Relaxed structures: Ta2W3Mo2

In Ta2W3Mo2, every Mo atom was replaced by Al, Ti or Nb. Each began in the structure of Ta2W3Mo2, and the atoms and the lattice relaxed within its symmetry.

Ta2W3Mo2 (R-3m), relaxed in SCAN+rVV10 (VASP):
{"group": "R-3m", "cell": {"a": 4.481, "c": 19.329}, "sites": [["Mo", "6c", 0, 0, 0.2855], ["Ta", "6c", 0, 0, 0.4269], ["W", "3a", 0, 0, 0], ["W", "6c", 0, 0, 0.1446]]}

Ta2W3Mo2 (R-3m), relaxed in SCAN (VASP):
{"group": "R-3m", "cell": {"a": 4.477, "c": 19.319}, "sites": [["Mo", "6c", 0, 0, 0.2853], ["Ta", "6c", 0, 0, 0.4269], ["W", "3a", 0, 0, 0], ["W", "6c", 0, 0, 0.1446]]}

Ta2W3Mo2 (R-3m), relaxed in HSEsol+SOC (our DFT code):
{"group": "R-3m", "cell": {"a": 4.471, "c": 19.308}, "sites": [["Mo", "6c", 0, 0, 0.2853], ["Ta", "6c", 0, 0, 0.4264], ["W", "3a", 0, 0, 0], ["W", "6c", 0, 0, 0.145]]}

Ta2W3Al2 (R-3m), relaxed in PBEsol (our DFT code):
{"group": "R-3m", "cell": {"a": 4.513, "c": 19.05}, "sites": [["Al", "6c", 0, 0, 0.2806], ["Ta", "6c", 0, 0, 0.4267], ["W", "3a", 0, 0, 0], ["W", "6c", 0, 0, 0.137]]}

Ta2W3Al2 (R-3m), relaxed in LDA (VASP):
{"group": "R-3m", "cell": {"a": 4.487, "c": 18.93}, "sites": [["Al", "6c", 0, 0, 0.2806], ["Ta", "6c", 0, 0, 0.4268], ["W", "3a", 0, 0, 0], ["W", "6c", 0, 0, 0.1368]]}

Ta2W3Al2 (R-3m), relaxed in SCAN+rVV10 (VASP):
{"group": "R-3m", "cell": {"a": 4.504, "c": 19.006}, "sites": [["Al", "6c", 0, 0, 0.2811], ["Ta", "6c", 0, 0, 0.4273], ["W", "3a", 0, 0, 0], ["W", "6c", 0, 0, 0.1367]]}

Ta2W3Al2 (R-3m), relaxed in SCAN (VASP):
{"group": "R-3m", "cell": {"a": 4.506, "c": 18.968}, "sites": [["Al", "6c", 0, 0, 0.281], ["Ta", "6c", 0, 0, 0.4275], ["W", "3a", 0, 0, 0], ["W", "6c", 0, 0, 0.1363]]}

Ta2W3Al2 (R-3m), relaxed in HSEsol+SOC (our DFT code):
{"group": "R-3m", "cell": {"a": 4.512, "c": 18.967}, "sites": [["Al", "6c", 0, 0, 0.2808], ["Ta", "6c", 0, 0, 0.4271], ["W", "3a", 0, 0, 0], ["W", "6c", 0, 0, 0.1372]]}

Ta2W3Ti2 (R-3m), relaxed in PBEsol (our DFT code):
{"group": "R-3m", "cell": {"a": 4.526, "c": 19.128}, "sites": [["Ta", "6c", 0, 0, 0.4289], ["Ti", "6c", 0, 0, 0.2869], ["W", "3a", 0, 0, 0], ["W", "6c", 0, 0, 0.1412]]}

Ta2W3Ti2 (R-3m), relaxed in LDA (VASP):
{"group": "R-3m", "cell": {"a": 4.498, "c": 18.944}, "sites": [["Ta", "6c", 0, 0, 0.4287], ["Ti", "6c", 0, 0, 0.2868], ["W", "3a", 0, 0, 0], ["W", "6c", 0, 0, 0.141]]}

Ta2W3Ti2 (R-3m), relaxed in SCAN+rVV10 (VASP):
{"group": "R-3m", "cell": {"a": 4.536, "c": 19.031}, "sites": [["Ta", "6c", 0, 0, 0.4301], ["Ti", "6c", 0, 0, 0.2874], ["W", "3a", 0, 0, 0], ["W", "6c", 0, 0, 0.1403]]}

Ta2W3Ti2 (R-3m), relaxed in SCAN (VASP):
{"group": "R-3m", "cell": {"a": 4.54, "c": 18.964}, "sites": [["Ta", "6c", 0, 0, 0.43], ["Ti", "6c", 0, 0, 0.2872], ["W", "3a", 0, 0, 0], ["W", "6c", 0, 0, 0.1401]]}

Ta2W3Ti2 (R-3m), relaxed in HSEsol+SOC (our DFT code):
{"group": "R-3m", "cell": {"a": 4.525, "c": 19.125}, "sites": [["Ta", "6c", 0, 0, 0.4291], ["Ti", "6c", 0, 0, 0.2879], ["W", "3a", 0, 0, 0], ["W", "6c", 0, 0, 0.1415]]}

Ta2W3Nb2 (R-3m), relaxed in PBEsol (our DFT code):
{"group": "R-3m", "cell": {"a": 4.54, "c": 19.526}, "sites": [["Nb", "6c", 0, 0, 0.2851], ["Ta", "6c", 0, 0, 0.4292], ["W", "3a", 0, 0, 0], ["W", "6c", 0, 0, 0.1432]]}

Ta2W3Nb2 (R-3m), relaxed in LDA (VASP):
{"group": "R-3m", "cell": {"a": 4.517, "c": 19.433}, "sites": [["Nb", "6c", 0, 0, 0.2851], ["Ta", "6c", 0, 0, 0.4294], ["W", "3a", 0, 0, 0], ["W", "6c", 0, 0, 0.1431]]}

Ta2W3Nb2 (R-3m), relaxed in SCAN+rVV10 (VASP):
{"group": "R-3m", "cell": {"a": 4.524, "c": 19.618}, "sites": [["Nb", "6c", 0, 0, 0.2853], ["Ta", "6c", 0, 0, 0.4297], ["W", "3a", 0, 0, 0], ["W", "6c", 0, 0, 0.1431]]}

Ta2W3Nb2 (R-3m), relaxed in SCAN (VASP):
{"group": "R-3m", "cell": {"a": 4.534, "c": 19.617}, "sites": [["Nb", "6c", 0, 0, 0.2853], ["Ta", "6c", 0, 0, 0.43], ["W", "3a", 0, 0, 0], ["W", "6c", 0, 0, 0.143]]}

Ta2W3Nb2 (R-3m), relaxed in HSE06 (our DFT code):
{"group": "R-3m", "cell": {"a": 4.553, "c": 19.703}, "sites": [["Nb", "6c", 0, 0, 0.2852], ["Ta", "6c", 0, 0, 0.4291], ["W", "3a", 0, 0, 0], ["W", "6c", 0, 0, 0.1435]]}

Ta2W3Nb2 (R-3m), relaxed in HSEsol+SOC (our DFT code):
{"group": "R-3m", "cell": {"a": 4.533, "c": 19.49}, "sites": [["Nb", "6c", 0, 0, 0.2851], ["Ta", "6c", 0, 0, 0.429], ["W", "3a", 0, 0, 0], ["W", "6c", 0, 0, 0.1435]]}

Ta2W3Ti2 (R-3m), held on the lattice of Ta2W3Mo2, relaxed in r2SCAN (our DFT code):
{"group": "R-3m", "cell": {"a": 4.507, "c": 19.46}, "sites": [["Ta", "6c", 0, 0, 0.4289], ["Ti", "6c", 0, 0, 0.2873], ["W", "3a", 0, 0, 0], ["W", "6c", 0, 0, 0.1413]]}

Ta2W3Ti2 (R-3m), held on the lattice of Ta2W3Mo2, relaxed in PBEsol (our DFT code):
{"group": "R-3m", "cell": {"a": 4.486, "c": 19.31}, "sites": [["Ta", "6c", 0, 0, 0.4287], ["Ti", "6c", 0, 0, 0.2869], ["W", "3a", 0, 0, 0], ["W", "6c", 0, 0, 0.1414]]}

Ta2W3Ti2 (R-3m), held on the lattice of Ta2W3Mo2, relaxed in LDA (VASP):
{"group": "R-3m", "cell": {"a": 4.462, "c": 19.186}, "sites": [["Ta", "6c", 0, 0, 0.4286], ["Ti", "6c", 0, 0, 0.2868], ["W", "3a", 0, 0, 0], ["W", "6c", 0, 0, 0.1413]]}

Ta2W3Ti2 (R-3m), held on the lattice of Ta2W3Mo2, relaxed in SCAN+rVV10 (VASP):
{"group": "R-3m", "cell": {"a": 4.481, "c": 19.331}, "sites": [["Ta", "6c", 0, 0, 0.4299], ["Ti", "6c", 0, 0, 0.2875], ["W", "3a", 0, 0, 0], ["W", "6c", 0, 0, 0.1405]]}

Ta2W3Ti2 (R-3m), held on the lattice of Ta2W3Mo2, relaxed in SCAN (VASP):
{"group": "R-3m", "cell": {"a": 4.477, "c": 19.322}, "sites": [["Ta", "6c", 0, 0, 0.4299], ["Ti", "6c", 0, 0, 0.2876], ["W", "3a", 0, 0, 0], ["W", "6c", 0, 0, 0.1404]]}

Ta2W3Ti2 (R-3m), held on the lattice of Ta2W3Mo2, relaxed in HSEsol+SOC (our DFT code):
{"group": "R-3m", "cell": {"a": 4.471, "c": 19.308}, "sites": [["Ta", "6c", 0, 0, 0.4287], ["Ti", "6c", 0, 0, 0.2881], ["W", "3a", 0, 0, 0], ["W", "6c", 0, 0, 0.1417]]}
